Relaxed structures: MgCdSTe

In MgCdSTe, one Te atom in 8 was replaced by Se, Sb or Bi. All runs used one cell of 32 atoms, in which the atoms and the lattice relaxed.

MgCdSTe (Pmm2), relaxed in r2SCAN:
{"group": "Pmm2", "cell": {"a": 4.351, "b": 4.373, "c": 6.063}, "sites": [["Cd", "1a", 0, 0, 0.9692], ["Mg", "1d", 0.5, 0.5, 0.5363], ["S", "1b", 0, 0.5, 0.7372], ["Te", "1c", 0.5, 0, 0.2574]]}

MgCdSTe (Pmm2), relaxed in r2SCAN+D4:
{"group": "Pmm2", "cell": {"a": 4.338, "b": 4.358, "c": 6.032}, "sites": [["Cd", "1a", 0, 0, 0.9689], ["Mg", "1d", 0.5, 0.5, 0.5366], ["S", "1b", 0, 0.5, 0.7369], ["Te", "1c", 0.5, 0, 0.2576]]}

Se substituting for Te in MgCdSTe (Pmm2), 1 in 8, relaxed in r2SCAN:
{"group": "Fmm2", "cell": {"a": 17.311, "b": 17.405, "c": 12.079}, "sites": [["Cd", "8d", 0.1194, 0, 0.6331], ["Cd", "8d", 0.1258, 0, 0.1405], ["Cd", "16e", 0.1242, 0.2485, 0.1418], ["Mg", "8c", 0, 0.1178, 0.3654], ["Mg", "8c", 0, 0.1258, 0.8568], ["Mg", "16e", 0.2491, 0.1247, 0.8556], ["S", "16e", 0.1239, 0.1239, 0.7535], ["S", "16e", 0.1239, 0.1238, 0.2592], ["Se", "4a", 0, 0, 0.4949], ["Te", "4a", 0, 0, 0.9963], ["Te", "8b", 0.25, 0.25, 0.4966], ["Te", "8c", 0, 0.2481, 0.4957], ["Te", "8d", 0.2486, 0, 0.4961]]}

Se substituting for Te in MgCdSTe (Pmm2), 1 in 8, relaxed in PBEsol:
{"group": "Fmm2", "cell": {"a": 17.239, "b": 17.271, "c": 11.981}, "sites": [["Cd", "8c", 0, 0.1197, 0.6171], ["Cd", "8c", 0, 0.1258, 0.1093], ["Cd", "16e", 0.2485, 0.1242, 0.1083], ["Mg", "8d", 0.1178, 0, 0.8849], ["Mg", "8d", 0.1257, 0, 0.3939], ["Mg", "16e", 0.1247, 0.249, 0.3951], ["S", "16e", 0.1239, 0.1239, 0.9913], ["S", "16e", 0.1239, 0.1239, 0.4973], ["Se", "4a", 0, 0, 0.7531], ["Te", "4a", 0, 0, 0.2523], ["Te", "8b", 0.25, 0.25, 0.252], ["Te", "8c", 0, 0.2488, 0.7527], ["Te", "8d", 0.2483, 0, 0.753]]}

Se substituting for Te in MgCdSTe (Pmm2), 1 in 8, relaxed in r2SCAN+D4:
{"group": "Fmm2", "cell": {"a": 17.257, "b": 17.342, "c": 12.018}, "sites": [["Cd", "8d", 0.1194, 0, 0.6331], ["Cd", "8d", 0.1258, 0, 0.1406], ["Cd", "16e", 0.1242, 0.2484, 0.1419], ["Mg", "8c", 0, 0.1178, 0.3653], ["Mg", "8c", 0, 0.1258, 0.8567], ["Mg", "16e", 0.249, 0.1247, 0.8554], ["S", "16e", 0.1239, 0.1239, 0.7536], ["S", "16e", 0.1239, 0.1238, 0.2594], ["Se", "4a", 0, 0, 0.4948], ["Te", "4a", 0, 0, 0.9962], ["Te", "8b", 0.25, 0.25, 0.4965], ["Te", "8c", 0, 0.2481, 0.4956], ["Te", "8d", 0.2486, 0, 0.496]]}

Se substituting for Te in MgCdSTe (Pmm2), 1 in 8, relaxed in HSE06:
{"group": "Fmm2", "cell": {"a": 17.305, "b": 17.388, "c": 12.114}, "sites": [["Cd", "8d", 0.1196, 0, 0.6329], ["Cd", "8d", 0.1257, 0, 0.1405], ["Cd", "16e", 0.1242, 0.2486, 0.1415], ["Mg", "8c", 0, 0.118, 0.3656], ["Mg", "8c", 0, 0.1258, 0.8569], ["Mg", "16e", 0.2491, 0.1247, 0.8559], ["S", "16e", 0.1239, 0.124, 0.7535], ["S", "16e", 0.124, 0.1238, 0.259], ["Se", "4a", 0, 0, 0.4952], ["Te", "4a", 0, 0, 0.9964], ["Te", "8b", 0.25, 0.25, 0.4966], ["Te", "8c", 0, 0.2482, 0.4958], ["Te", "8d", 0.2487, 0, 0.4962]]}

Sb substituting for Te in MgCdSTe (Pmm2), 1 in 8, spin-polarized, relaxed in r2SCAN:
{"group": "Fmm2", "cell": {"a": 17.064, "b": 17.561, "c": 12.322}, "sites": [["Cd", "8d", 0.1136, 0, 0.6477], ["Cd", "8d", 0.1286, 0, 0.1394], ["Cd", "16e", 0.1256, 0.248, 0.6407], ["Mg", "8c", 0, 0.1258, 0.8621], ["Mg", "8c", 0, 0.1273, 0.3535], ["Mg", "16e", 0.2487, 0.1247, 0.3586], ["S", "16e", 0.1248, 0.125, 0.7587], ["S", "16e", 0.1263, 0.126, 0.2511], ["Sb", "4a", 0, 0, 0.4837], ["Te", "4a", 0, 0, 0.9975], ["Te", "8b", 0.25, 0.25, 0.4943], ["Te", "8c", 0, 0.2494, 0.4964], ["Te", "8d", 0.2409, 0, 0.4978]]}

Sb substituting for Te in MgCdSTe (Pmm2), 1 in 8, spin-polarized, relaxed in PBEsol (doubtful):
{"group": "Fmm2", "cell": {"a": 17.062, "b": 17.271, "c": 12.278}, "sites": [["Cd", "8d", 0.1162, 0, 0.3944], ["Cd", "8d", 0.1272, 0, 0.8898], ["Cd", "16e", 0.1256, 0.2483, 0.3905], ["Mg", "8c", 0, 0.1254, 0.103], ["Mg", "8c", 0, 0.1263, 0.6091], ["Mg", "16e", 0.249, 0.1247, 0.108], ["S", "16e", 0.1253, 0.1253, 0.5077], ["S", "16e", 0.126, 0.1258, 0.0016], ["Sb", "4a", 0, 0, 0.2407], ["Te", "4a", 0, 0, 0.748], ["Te", "8b", 0.25, 0.25, 0.2464], ["Te", "8c", 0, 0.2485, 0.248], ["Te", "8d", 0.2446, 0, 0.2493]]}

Sb substituting for Te in MgCdSTe (Pmm2), 1 in 8, spin-polarized, relaxed in r2SCAN+D4:
{"group": "Fmm2", "cell": {"a": 17.0, "b": 17.499, "c": 12.269}, "sites": [["Cd", "8d", 0.1132, 0, 0.6481], ["Cd", "8d", 0.1288, 0, 0.1394], ["Cd", "16e", 0.1257, 0.2478, 0.6409], ["Mg", "8c", 0, 0.1259, 0.8623], ["Mg", "8c", 0, 0.1273, 0.3531], ["Mg", "16e", 0.2486, 0.1246, 0.3586], ["S", "16e", 0.1248, 0.125, 0.759], ["S", "16e", 0.1263, 0.126, 0.251], ["Sb", "4a", 0, 0, 0.4831], ["Te", "4a", 0, 0, 0.9974], ["Te", "8b", 0.25, 0.25, 0.494], ["Te", "8c", 0, 0.2492, 0.4963], ["Te", "8d", 0.2405, 0, 0.4978]]}

Sb substituting for Te in MgCdSTe (Pmm2), 1 in 8, spin-polarized, relaxed in HSE06:
{"group": "Fmm2", "cell": {"a": 17.053, "b": 17.544, "c": 12.365}, "sites": [["Cd", "8d", 0.1144, 0, 0.6487], ["Cd", "8d", 0.1288, 0, 0.1387], ["Cd", "16e", 0.1255, 0.2482, 0.6403], ["Mg", "8c", 0, 0.1258, 0.8623], ["Mg", "8c", 0, 0.127, 0.3536], ["Mg", "16e", 0.2486, 0.1248, 0.3588], ["S", "16e", 0.1248, 0.1252, 0.7588], ["S", "16e", 0.1263, 0.1259, 0.251], ["Sb", "4a", 0, 0, 0.4841], ["Te", "4a", 0, 0, 0.9975], ["Te", "8b", 0.25, 0.25, 0.4944], ["Te", "8c", 0, 0.2493, 0.4962], ["Te", "8d", 0.2405, 0, 0.4975]]}

Bi substituting for Te in MgCdSTe (Pmm2), 1 in 8, relaxed in r2SCAN:
{"group": "Fmm2", "cell": {"a": 17.021, "b": 17.591, "c": 12.378}, "sites": [["Bi", "4a", 0, 0, 0.4813], ["Cd", "8d", 0.1142, 0, 0.6486], ["Cd", "8d", 0.1281, 0, 0.1402], ["Cd", "16e", 0.126, 0.2476, 0.6407], ["Mg", "8c", 0, 0.1257, 0.8617], ["Mg", "8c", 0, 0.1302, 0.3523], ["Mg", "16e", 0.2486, 0.1249, 0.3591], ["S", "16e", 0.1251, 0.1254, 0.759], ["S", "16e", 0.1265, 0.1264, 0.2507], ["Te", "4a", 0, 0, 0.9972], ["Te", "8b", 0.25, 0.25, 0.494], ["Te", "8c", 0, 0.2495, 0.997], ["Te", "8d", 0.2419, 0, 0.4979]]}

Bi substituting for Te in MgCdSTe (Pmm2), 1 in 8, relaxed in PBEsol:
{"group": "Fmm2", "cell": {"a": 16.922, "b": 17.417, "c": 12.321}, "sites": [["Bi", "4a", 0, 0, 0.2317], ["Cd", "8d", 0.1133, 0, 0.4002], ["Cd", "8d", 0.1286, 0, 0.8893], ["Cd", "16e", 0.1262, 0.2476, 0.3908], ["Mg", "8c", 0, 0.1259, 0.6116], ["Mg", "8c", 0, 0.1307, 0.1012], ["Mg", "16e", 0.2483, 0.1246, 0.109], ["S", "16e", 0.1252, 0.1257, 0.5084], ["S", "16e", 0.1265, 0.1262, 0.9992], ["Te", "4a", 0, 0, 0.7481], ["Te", "8b", 0.25, 0.25, 0.2449], ["Te", "8c", 0, 0.2497, 0.7485], ["Te", "8d", 0.2406, 0, 0.2496]]}

Bi substituting for Te in MgCdSTe (Pmm2), 1 in 8, relaxed in r2SCAN+D4:
{"group": "Fmm2", "cell": {"a": 16.951, "b": 17.522, "c": 12.332}, "sites": [["Bi", "4a", 0, 0, 0.4808], ["Cd", "8d", 0.1138, 0, 0.649], ["Cd", "8d", 0.1283, 0, 0.1402], ["Cd", "16e", 0.1261, 0.2474, 0.6409], ["Mg", "8c", 0, 0.1257, 0.8619], ["Mg", "8c", 0, 0.1304, 0.3518], ["Mg", "16e", 0.2486, 0.1247, 0.3591], ["S", "16e", 0.1251, 0.1254, 0.7592], ["S", "16e", 0.1265, 0.1264, 0.2505], ["Te", "4a", 0, 0, 0.9972], ["Te", "8b", 0.25, 0.25, 0.4937], ["Te", "8c", 0, 0.2496, 0.997], ["Te", "8d", 0.2415, 0, 0.498]]}

Bi substituting for Te in MgCdSTe (Pmm2), 1 in 8, relaxed in HSE06:
{"group": "Fmm2", "cell": {"a": 17.029, "b": 17.571, "c": 12.411}, "sites": [["Bi", "4a", 0, 0, 0.4821], ["Cd", "8d", 0.1149, 0, 0.6502], ["Cd", "8d", 0.1285, 0, 0.139], ["Cd", "16e", 0.1259, 0.2478, 0.6403], ["Mg", "8c", 0, 0.1257, 0.8622], ["Mg", "8c", 0, 0.1299, 0.3519], ["Mg", "16e", 0.2483, 0.125, 0.3593], ["S", "16e", 0.1251, 0.1256, 0.7593], ["S", "16e", 0.1265, 0.1262, 0.2503], ["Te", "4a", 0, 0, 0.9972], ["Te", "8b", 0.25, 0.25, 0.4943], ["Te", "8c", 0, 0.2498, 0.9968], ["Te", "8d", 0.2408, 0, 0.4974]]}
